Magnetic moments of MnV2SnO6 (P21/m)

The starting structure is that of MnVO3 (P21/m), with the Mn on one of its sites replaced by Sn.

Method
VASP relaxed the atoms and the lattice in PBE+U, with PBE PAW potentials (O, V_pv, Mn_pv, Sn_d), a 520 eV cutoff, Gaussian smearing of 0.05 eV, U = 3.25 eV on V d, U = 3.9 eV on Mn d and 5×3×4 k-points along the computed cell's own vectors. r2SCAN was run once at that geometry, with no U, from the same starting spins. The spins are collinear and spin–orbit coupling is left out, so no moment has an orbital part. An atom's moment is the part within a sphere round it, so the atoms' moments needn't add up to the cell's. In a test, such moments on V to Ni lay typically 0.2 to 0.4 μB from measured ordered moments. In a test, a search of spin orders like the one below ended with antiparallel spins for three in four known antiferromagnets, and with parallel ones for seven in eight ferromagnets.

Computing times, on virtual CPUs of a shared Intel Xeon server
Method | k-points | Work | Runs | Total CPU time
PBE+U (VASP) | 5×3×4 | 1 cell of 20 atoms, relaxed | 7 | 12 h
r2SCAN (VASP) | 5×3×4 | 1 cell of 20 atoms, fixed geometry | 1 | 57 min
A total includes any relaxation, mostly from another method's geometry, and further runs for band edges, spin states, other properties or references, whose cells and meshes can differ.

The PBE+U formation energy is against the pure elements, each relaxed by the same method but with no U on V or Mn. It includes the fitted corrections of Wang et al. (2021) that the Materials Project uses: −0.687 eV for each O, −1.700 eV for each V and −1.668 eV for each Mn. In a test on known compounds, such values lay typically 0.05 eV per atom from measured enthalpies, and over 0.18 in one case of ten. It doesn't show whether the crystal is stable against other compounds.

Structure
The crystal is monoclinic, P21/m (No. 11), with a = 5.233 Å, b = 7.805 Å, c = 5.418 Å, β = 90.2°. These and the sites are of the conventional cell, and the computed one has 20 atoms.

Element | Site | Position | Spin moment in PBE+U (μB) | Spin moment in r2SCAN (μB)
O | 2e | 0.1428, 1/4, 0.0605 | 0.03 | 0.04
O | 2e | 0.3651, 1/4, 0.5780 | 0.01 | 0.01
O | 4f | 0.6782, 0.0737, 0.1903 | 0.02 | 0.03
O | 4f | 0.2027, 0.5783, 0.2893 | 0.04 | 0.07
V | 2d | 1/2, 0, 1/2 | −1.88 | −1.83
V | 2a | 0, 0, 0 | −1.87 | −1.82
Mn | 2e | 0.0186, 3/4, 0.5497 | 4.61 | 4.51
Sn | 2e | 0.4735, 3/4, 0.0643 | −0.04 | −0.06

Results
Net spin moment of the 20-atom cell: PBE+U gives 2.00 μB, r2SCAN gives 2.00 μB
Formation energy: PBE+U gives −2.244 eV/atom
Volume: PBE+U gives 11.06 Å³ per atom

In PBE+U the state given has antiparallel spins that don't cancel, and a gap at the computed k-points. Its spins started with sizes of 3 μB on V and 5 μB on Mn. The crystal was first relaxed from a start with parallel spins, and two other patterns of signs were then tried at that geometry. The lower lay 15 meV per atom of Mn or V below the first state, so it was relaxed in its turn and is the one given. The first had parallel spins, with a net moment of 18.00 μB for this cell. An order that wasn't tried may lie lower. The relaxation kept the symmetry of the atoms and their starting spins. Any distortions of under 0.02 Å were then averaged out.